Relaxed structures: MnAs

Biaxial strain was applied to MnAs in the (001) plane. Positive strain is tensile. The atoms and the rest of the lattice relaxed, so that the only stress is the imposed one.

MnAs (Pnma), -0.5% biaxial strain in the (001) plane, spin-polarized, relaxed in PBEsol (Quantum ESPRESSO):
{"group": "Pnma", "cell": {"a": 5.393, "b": 3.356, "c": 5.993}, "sites": [["As", "4c", 0.1948, 0.25, 0.5792], ["Mn", "4c", 0.0041, 0.25, 0.1925]]}

MnAs (Pnma), -1% biaxial strain in the (001) plane, spin-polarized, relaxed in PBEsol (Quantum ESPRESSO):
{"group": "Pnma", "cell": {"a": 5.366, "b": 3.339, "c": 6.019}, "sites": [["As", "4c", 0.1947, 0.25, 0.5784], ["Mn", "4c", 0.0038, 0.25, 0.1931]]}

MnAs (Pnma), -1.5% biaxial strain in the (001) plane, spin-polarized, relaxed in PBEsol (Quantum ESPRESSO):
{"group": "Pnma", "cell": {"a": 5.339, "b": 3.322, "c": 6.045}, "sites": [["As", "4c", 0.1946, 0.25, 0.5776], ["Mn", "4c", 0.0035, 0.25, 0.1937]]}

MnAs (Pnma), -1.5% biaxial strain in the (001) plane, other dimensions held, spin-polarized, relaxed in PBEsol (Quantum ESPRESSO):
{"group": "Pnma", "cell": {"a": 5.339, "b": 3.322, "c": 5.968}, "sites": [["As", "4c", 0.1936, 0.25, 0.5784], ["Mn", "4c", 0.0046, 0.25, 0.1927]]}
